Relaxed structures: Ta2Nb2CN3

In Ta2Nb2CN3, every Nb atom was replaced by V, Cr, Mo or Ru. Each began in the structure of Ta2Nb2CN3, and the atoms and the lattice relaxed within its symmetry.

Ta2Nb2CN3 (C2/m), relaxed in PBE (CP2K):
{"group": "C2/m", "cell": {"a": 12.201, "b": 2.999, "c": 5.194, "beta": 115.13}, "sites": [["C", "2d", 0, 0.5, 0.5], ["N", "2a", 0, 0, 0], ["N", "4i", 0.2494, 0.5, 0.7548], ["Nb", "4i", 0.1253, 0.5, 0.2931], ["Ta", "4i", 0.1222, 0, 0.7902]]}

Ta2V2CN3 (C2/m), relaxed in PBE (CP2K):
{"group": "C2/m", "cell": {"a": 11.716, "b": 2.926, "c": 5.017, "beta": 114.55}, "sites": [["C", "2d", 0, 0.5, 0.5], ["N", "2a", 0, 0, 0], ["N", "4i", 0.2482, 0, 0.2578], ["Ta", "4i", 0.1226, 0, 0.7939], ["V", "4i", 0.1253, 0.5, 0.2916]]}

Ta2Cr2CN3 (C2/m), relaxed in PBE (CP2K):
{"group": "C2/m", "cell": {"a": 11.671, "b": 2.904, "c": 4.925, "beta": 113.95}, "sites": [["C", "2d", 0, 0.5, 0.5], ["Cr", "4i", 0.1258, 0.5, 0.2926], ["N", "2a", 0, 0, 0], ["N", "4i", 0.2476, 0, 0.2638], ["Ta", "4i", 0.1229, 0, 0.7937]]}

Ta2Mo2CN3 (C2/m), relaxed in PBE (CP2K):
{"group": "C2/m", "cell": {"a": 12.138, "b": 2.964, "c": 5.082, "beta": 114.33}, "sites": [["C", "2d", 0, 0.5, 0.5], ["Mo", "4i", 0.1258, 0.5, 0.2935], ["N", "2a", 0, 0, 0], ["N", "4i", 0.2498, 0.5, 0.75], ["Ta", "4i", 0.1218, 0, 0.7913]]}

Ta2Ru2CN3 (C2/m), relaxed in PBE (CP2K):
{"group": "C2/m", "cell": {"a": 11.535, "b": 3.007, "c": 5.189, "beta": 110.14}, "sites": [["C", "2d", 0, 0.5, 0.5], ["N", "2a", 0, 0, 0], ["N", "4i", 0.2412, 0, 0.2025], ["Ru", "4i", 0.1349, 0.5, 0.2871], ["Ta", "4i", 0.1174, 0, 0.7832]]}

Ta2V2CN3 (C2/m), held on the lattice of Ta2Nb2CN3, relaxed in PBEsol (VASP):
{"group": "C2/m", "cell": {"a": 12.111, "b": 2.983, "c": 5.163, "beta": 115.22}, "sites": [["C", "2d", 0, 0.5, 0.5], ["N", "2a", 0, 0, 0], ["N", "4i", 0.2487, 0, 0.2574], ["Ta", "4i", 0.1216, 0, 0.7958], ["V", "4i", 0.1263, 0.5, 0.294]]}

Ta2V2CN3 (C2/m), held on the lattice of Ta2Nb2CN3, relaxed in PBE (CP2K):
{"group": "C2/m", "cell": {"a": 12.201, "b": 3.0, "c": 5.194, "beta": 115.13}, "sites": [["C", "2d", 0, 0.5, 0.5], ["N", "2a", 0, 0, 0], ["N", "4i", 0.2493, 0, 0.2531], ["Ta", "4i", 0.1205, 0, 0.7963], ["V", "4i", 0.1268, 0.5, 0.2954]]}
